Relaxed structures: Sc5In3N8

In Sc5In3N8, one In atom in 6 (site 1 of 3) was replaced by Al or Cd. All runs used one cell of 32 atoms, in which the atoms and the lattice relaxed.

Sc5In3N8 (Cm), relaxed in PBE (VASP):
{"group": "Cm", "cell": {"a": 14.149, "b": 3.257, "c": 10.749, "beta": 128.55}, "sites": [["In", "2a", 0.0024, 0, 0.0063], ["In", "2a", 0.1256, 0.5, 0.8743], ["In", "2a", 0.3715, 0.5, 0.6187], ["N", "2a", 0.0633, 0, 0.6788], ["N", "2a", 0.0657, 0.5, 0.2006], ["N", "2a", 0.1824, 0.5, 0.5627], ["N", "2a", 0.1936, 0, 0.0713], ["N", "2a", 0.3084, 0, 0.4268], ["N", "2a", 0.3132, 0.5, 0.9374], ["N", "2a", 0.4364, 0.5, 0.3102], ["N", "2a", 0.4377, 0, 0.8118], ["Sc", "2a", 0.0003, 0.5, 0.4992], ["Sc", "2a", 0.1235, 0, 0.375], ["Sc", "2a", 0.2492, 0, 0.7496], ["Sc", "2a", 0.2509, 0.5, 0.2509], ["Sc", "2a", 0.3752, 0, 0.1266]]}

Al substituting for In (site 1 of 3) in Sc5In3N8 (Cm), 1 in 6, relaxed in PBE (VASP):
32
Lattice="0.0005 -6.4688 -0.0006 7.0203 -1.6177 0.0029 0.373 1.618 8.3402" pbc="T T T"
N 2.073 -6.472 0.487
N 2.222 -3.228 0.53
In 4.428 -6.486 1.03
In 4.446 -3.218 1.034
N 6.687 -6.567 1.462
N 6.68 -3.141 1.466
Sc 1.835 -4.861 2.066
Sc 1.834 -1.609 2.07
N 4.027 -4.856 2.659
N 3.995 -1.613 2.673
In 6.291 -4.854 3.162
In 6.296 -1.616 3.16
N 1.526 -3.229 3.651
N 1.549 -0.006 3.668
Sc 3.691 -3.233 4.18
Sc 3.686 -0.001 4.186
N 5.9 -6.472 4.77
N 5.913 -3.232 4.786
Sc 1.118 -4.852 5.239
Sc 1.123 -1.615 5.221
N 3.33 -4.856 5.756
N 3.3 -1.612 5.764
Sc 5.552 -4.866 6.277
Sc 5.554 -1.602 6.282
N 0.757 -3.317 6.761
N 0.758 0.084 6.766
Sc 2.946 -3.244 7.296
Sc 2.939 0.011 7.299
N 5.131 -3.241 7.753
N 5.276 0.005 7.776
Al 0.407 -4.846 8.301
In 0.382 -1.619 8.289

Cd substituting for In (site 1 of 3) in Sc5In3N8 (Cm), 1 in 6, spin-polarized, relaxed in PBE (VASP):
32
Lattice="0 -6.513 -0.0009 7.0908 -1.6283 -0.0005 0.3729 1.6294 8.4227" pbc="T T T"
N 2.283 -6.507 0.544
N 2.222 -3.259 0.522
In 4.484 -6.519 1.058
In 4.475 -3.252 1.058
N 6.695 -6.465 1.641
N 6.702 -3.301 1.636
Sc 1.87 -4.891 2.1
Sc 1.866 -1.619 2.091
N 4.014 -4.882 2.717
N 4.037 -1.629 2.707
In 6.344 -4.883 3.231
In 6.351 -1.628 3.202
N 1.58 -3.256 3.684
N 1.568 0.001 3.67
Sc 3.722 -3.256 4.224
Sc 3.723 0.001 4.218
N 5.956 -6.514 4.838
N 5.949 -3.257 4.827
Sc 1.141 -1.63 5.239
Sc 1.137 -4.883 5.269
N 3.351 -4.881 5.81
N 3.366 -1.63 5.799
Sc 5.601 -4.893 6.334
Sc 5.596 -1.618 6.329
N 0.805 -3.22 6.688
N 0.802 -0.036 6.681
Sc 2.971 -3.262 7.358
Sc 2.973 0.005 7.354
N 5.209 -3.253 7.822
N 5.135 -0.005 7.802
Cd 0.388 -4.885 8.347
In 0.383 -1.626 8.366
